Computed properties of Hf2NbTiN2 (Amm2)

This crystal was derived from Hf2ZrTiN2 (Amm2; itself made from Hf2N by substitution) by replacing Zr by Nb.

We optimised the atoms and lattice with plane-wave r2SCAN in our DFT code, keeping the symmetry. For comparison we relaxed it with the machine-learned potential PET-MAD-S 1.6.

Computing times, on virtual CPUs of a shared AMD EPYC server
Method | k-points | One run
r2SCAN (our DFT code) | 11×7×7 | 54 s on 1 CPU
r2SCAN+D3(BJ) (our DFT code) | 11×7×7 | 48 s on 1 CPU
OFR2 (VASP) | 11×7×7 | not given
HSE06 (our DFT code) | 9×6×6 | 1.7 min on 4 CPUs
PET-MAD-S 1.6 | n/a | under 1 s on 1 CPU
One run is the wall time to compute the 6-atom cell from scratch, at fixed geometry with those k-points, plus any analysis of its bands, orbitals and charges, which differs between methods.

The plasma energy is the unscreened one, from the bands' slopes on the Fermi surface, which was sampled on a fine grid of its own, and not on the k-mesh. It is not the plasmon's energy, which is shifted by transitions between bands. Among metals that have been measured, Drude fits to optical data mostly come within 10% of such values for simple and noble metals. They are up to about 40% lower for transition metals and their compounds, and lower still for strongly correlated ones. The mean over directions is a root mean square. Spin-orbit coupling can matter with Hf: in tests on metals with 5d elements, it lowered the plasma energy by 5% typically and 17% at most. The product ρλ of resistivity and mean free path follows from the Fermi surface alone, which was sampled on a fine grid of its own, and not on the k-mesh. It assumes one mean free path λ for all electrons, and gives neither ρ nor λ by itself. The smaller it is, the less resistivity a thin film's or wire's surfaces add. As a guide to real films it is rough: among metals that have been measured, fits to resistivity against thickness match it for some, and are larger for most, at times tenfold. The mean over directions is a harmonic one. Spin-orbit coupling can matter with Hf: in tests on W and Pt, it raised ρλ by 10 to 25%.

The crystal is orthorhombic (Amm2). Its primitive cell in extended XYZ format, in Å:
6
Lattice="3.1628 0 0 0 3.7657 3.5618 0 -3.7657 3.5618" pbc="T T T"
N 0 0 7.043
N 1.581 0 3.621
Ti 1.581 0 5.699
Nb 1.581 0 1.448
Hf 0 -1.574 3.56
Hf 0 1.574 3.56

Property | Method and value
Formation energy (eV/atom) | r2SCAN gives −1.290, PET-MAD-S 1.6 gives −1.325
Volume per atom (Å³) | r2SCAN gives 14.14, PET-MAD-S 1.6 gives 14.11
Drude plasma energy (mean over directions), in eV | r2SCAN gives 3.79
Resistivity times mean free path, ρλ (mean over directions), in 10⁻¹⁶ Ω m² | r2SCAN gives 15.5

It has no band gap in r2SCAN, and the states at the Fermi level are mainly Hf d, Ti d and Nb d. It has none in HSE06 either.

At 0 K, PBEsol in our DFT code finds an imaginary vibration in a supercell of 96 atoms, which may only come from too few k-points.